Relaxed structures: GaAlNP

The amount of O in GaAlNP was varied, by putting it in place of one P atom in cells of 32 and 16 atoms. In each cell the atoms and the lattice relaxed.

GaAlNP (Pmm2), relaxed in PBEsol (VASP):
{"group": "Pmm2", "cell": {"a": 3.488, "b": 3.53, "c": 4.895}, "sites": [["Al", "1d", 0.5, 0.5, 0.4451], ["Ga", "1a", 0, 0, 0.0446], ["N", "1b", 0, 0.5, 0.2625], ["P", "1c", 0.5, 0, 0.7478]]}

O substituting for P in GaAlNP (Pmm2), 12.5% O, relaxed in PBEsol (VASP):
{"group": "Fmm2", "cell": {"a": 13.17, "b": 13.881, "c": 10.267}, "sites": [["Al", "8c", 0, 0.1126, 0.3394], ["Al", "8c", 0, 0.1306, 0.8598], ["Al", "16e", 0.2474, 0.1227, 0.3534], ["Ga", "8d", 0.0929, 0, 0.6581], ["Ga", "8d", 0.1358, 0, 0.1415], ["Ga", "16e", 0.1265, 0.2479, 0.6557], ["N", "16e", 0.1256, 0.1288, 0.7645], ["N", "16e", 0.1269, 0.1265, 0.2488], ["O", "4a", 0, 0, 0.4045], ["P", "4a", 0, 0, 0.0017], ["P", "8b", 0.25, 0.25, 0.4978], ["P", "8c", 0, 0.2346, 0.4995], ["P", "8d", 0.224, 0, 0.506]]}

O substituting for P in GaAlNP (Pmm2), 12.5% O, relaxed in r2SCAN (VASP):
{"group": "Fmm2", "cell": {"a": 13.183, "b": 13.915, "c": 10.268}, "sites": [["Al", "8c", 0, 0.1129, 0.3386], ["Al", "8c", 0, 0.1306, 0.8606], ["Al", "16e", 0.2473, 0.123, 0.3539], ["Ga", "8d", 0.0929, 0, 0.6581], ["Ga", "8d", 0.1357, 0, 0.1412], ["Ga", "16e", 0.1265, 0.2473, 0.6552], ["N", "16e", 0.1255, 0.1287, 0.7658], ["N", "16e", 0.1273, 0.127, 0.2493], ["O", "4a", 0, 0, 0.3989], ["P", "4a", 0, 0, 0.0018], ["P", "8b", 0.25, 0.25, 0.498], ["P", "8c", 0, 0.2344, 0.4993], ["P", "8d", 0.2244, 0, 0.5055]]}

O substituting for P in GaAlNP (Pmm2), 25% O, relaxed in PBEsol (VASP):
16
Lattice="3.1735 3.4377 5.2692 -3.1735 3.4377 -5.2692 -3.1735 -3.4377 5.2692" pbc="T T T"
O -1.587 3.438 -2.111
Ga -3.153 0 0.347
Ga -0.021 0 0.347
Ga -2.819 3.438 0.294
Ga -0.354 3.438 0.294
N -3.151 1.65 1.395
N -0.023 1.65 1.395
N -0.023 5.225 1.395
Al -4.76 -1.543 2.376
Al -4.76 1.543 2.376
Al -1.587 1.611 2.456
P 1.587 3.438 3.85
P -1.587 3.438 3.905
P -1.587 0 4.175
N 0.023 1.787 6.664
Al 1.587 1.827 7.726

O substituting for P in GaAlNP (Pmm2), 25% O, relaxed in r2SCAN (VASP):
16
Lattice="3.1785 3.438 5.2815 -3.1785 3.438 -5.2815 -3.1785 -3.438 5.2815" pbc="T T T"
O -1.589 3.438 -2.168
Ga -2.819 3.438 0.285
Ga -0.359 3.438 0.285
Ga -3.152 0 0.356
Ga -0.026 0 0.356
N -3.152 1.657 1.41
N -0.027 1.657 1.41
N -0.027 5.219 1.41
Al -4.768 1.55 2.375
Al -1.589 1.621 2.466
P -1.589 3.438 3.933
P 1.589 3.438 3.867
P -1.589 0 4.173
N 0.027 1.781 6.691
Al 1.589 1.817 7.747
Al -1.589 1.888 7.657
